Relaxed structures: MoPd2

Films of MoPd2 with (100) faces were cut to different thicknesses. Each has the bulk's composition, and bare surfaces. Indices refer to the conventional cell of the ordered crystal (Cmcm). On the hexagonal axes of the simpler crystal in which Mo and Pd aren't told apart, (100) is of the type {11-20}. The in-plane lattice was held at the bulk's, and all atoms relaxed.

The (100) surface of MoPd2 (Cmcm), 4.1 Å film, relaxed in r2SCAN:
6
Lattice="4.4609 0 0 0 4.8307 0 0 0 15.7346" pbc="T T F"
Pd 3.346 0.846 6.436
Pd 1.115 3.985 6.436
Mo 1.115 1.479 7.867
Mo 3.346 3.352 7.867
Pd 3.346 0.846 9.299
Pd 1.115 3.985 9.299

The (100) surface of MoPd2 (Cmcm), 4.1 Å film, relaxed in PBEsol:
6
Lattice="4.4398 0 0 0 4.7901 0 0 0 15.7346" pbc="T T F"
Pd 3.33 0.85 6.451
Pd 1.11 3.94 6.451
Mo 1.11 1.454 7.867
Mo 3.33 3.336 7.867
Pd 3.33 0.85 9.283
Pd 1.11 3.94 9.283

The (100) surface of MoPd2 (Cmcm), 8.2 Å film, relaxed in r2SCAN:
12
Lattice="4.4609 0 0 0 4.8307 0 0 0 19.8409" pbc="T T F"
Pd 3.346 0.807 6.499
Pd 1.115 4.024 6.499
Mo 1.115 1.656 7.869
Mo 3.346 3.174 7.869
Pd 3.346 0.761 9.265
Pd 1.115 4.069 9.265
Pd 1.115 1.654 10.576
Pd 3.346 3.177 10.576
Mo 3.346 0.759 11.972
Mo 1.115 4.072 11.972
Pd 1.115 1.608 13.342
Pd 3.346 3.222 13.342

The (100) surface of MoPd2 (Cmcm), 8.2 Å film, relaxed in PBEsol:
12
Lattice="4.4398 0 0 0 4.7901 0 0 0 19.8409" pbc="T T F"
Pd 3.33 0.808 6.536
Pd 1.11 3.982 6.536
Mo 1.11 1.621 7.877
Mo 3.33 3.17 7.877
Pd 3.33 0.764 9.267
Pd 1.11 4.026 9.267
Pd 1.11 1.631 10.574
Pd 3.33 3.159 10.574
Mo 3.33 0.774 11.964
Mo 1.11 4.016 11.964
Pd 1.11 1.587 13.305
Pd 3.33 3.203 13.305

The (100) surface of MoPd2 (Cmcm), 12.3 Å film, relaxed in r2SCAN:
18
Lattice="4.4609 0 0 0 4.8307 0 0 0 23.9472" pbc="T T F"
Pd 3.346 0.82 6.468
Pd 1.115 4.011 6.468
Mo 1.115 1.636 7.86
Mo 3.346 3.195 7.86
Pd 3.346 0.793 9.246
Pd 1.115 4.038 9.246
Pd 1.115 1.616 10.594
Pd 3.346 3.214 10.594
Mo 3.346 0.798 11.974
Mo 1.115 4.033 11.974
Pd 1.115 1.616 13.353
Pd 3.346 3.214 13.353
Pd 3.346 0.793 14.702
Pd 1.115 4.038 14.702
Mo 1.115 1.636 16.087
Mo 3.346 3.195 16.087
Pd 3.346 0.82 17.479
Pd 1.115 4.011 17.479

The (100) surface of MoPd2 (Cmcm), 12.3 Å film, relaxed in PBEsol:
18
Lattice="4.4398 0 0 0 4.7901 0 0 0 23.9472" pbc="T T F"
Pd 3.33 0.824 6.516
Pd 1.11 3.966 6.516
Mo 1.11 1.598 7.879
Mo 3.33 3.193 7.879
Pd 3.33 0.796 9.259
Pd 1.11 3.994 9.259
Pd 1.11 1.594 10.604
Pd 3.33 3.196 10.604
Mo 3.33 0.805 11.974
Mo 1.11 3.985 11.974
Pd 1.11 1.594 13.343
Pd 3.33 3.196 13.343
Pd 3.33 0.796 14.688
Pd 1.11 3.994 14.688
Mo 1.11 1.598 16.068
Mo 3.33 3.193 16.068
Pd 3.33 0.824 17.432
Pd 1.11 3.966 17.432

The (100) surface of MoPd2 (Cmcm), 16.4 Å film, relaxed in r2SCAN:
24
Lattice="4.4609 0 0 0 4.8307 0 0 0 28.0536" pbc="T T F"
Pd 3.346 0.816 6.453
Pd 1.115 4.015 6.453
Mo 1.115 1.636 7.845
Mo 3.346 3.195 7.845
Pd 3.346 0.796 9.232
Pd 1.115 4.035 9.232
Pd 1.115 1.613 10.583
Pd 3.346 3.217 10.583
Mo 3.346 0.808 11.963
Mo 1.115 4.023 11.963
Pd 1.115 1.602 13.339
Pd 3.346 3.229 13.339
Pd 3.346 0.814 14.715
Pd 1.115 4.017 14.715
Mo 1.115 1.608 16.09
Mo 3.346 3.223 16.09
Pd 3.346 0.802 17.471
Pd 1.115 4.029 17.471
Pd 1.115 1.62 18.822
Pd 3.346 3.211 18.822
Mo 3.346 0.78 20.208
Mo 1.115 4.051 20.208
Pd 1.115 1.6 21.6
Pd 3.346 3.231 21.6

The (100) surface of MoPd2 (Cmcm), 16.4 Å film, relaxed in PBEsol:
24
Lattice="4.4398 0 0 0 4.7901 0 0 0 28.0536" pbc="T T F"
Pd 3.33 0.823 6.513
Pd 1.11 3.968 6.513
Mo 1.11 1.595 7.877
Mo 3.33 3.195 7.877
Pd 3.33 0.799 9.258
Pd 1.11 3.991 9.258
Pd 1.11 1.591 10.605
Pd 3.33 3.199 10.605
Mo 3.33 0.813 11.975
Mo 1.11 3.977 11.975
Pd 1.11 1.582 13.341
Pd 3.33 3.209 13.341
Pd 3.33 0.814 14.713
Pd 1.11 3.977 14.713
Mo 1.11 1.582 16.079
Mo 3.33 3.208 16.079
Pd 3.33 0.804 17.448
Pd 1.11 3.986 17.448
Pd 1.11 1.596 18.796
Pd 3.33 3.194 18.796
Mo 3.33 0.8 20.176
Mo 1.11 3.99 20.176
Pd 1.11 1.572 21.54
Pd 3.33 3.218 21.54
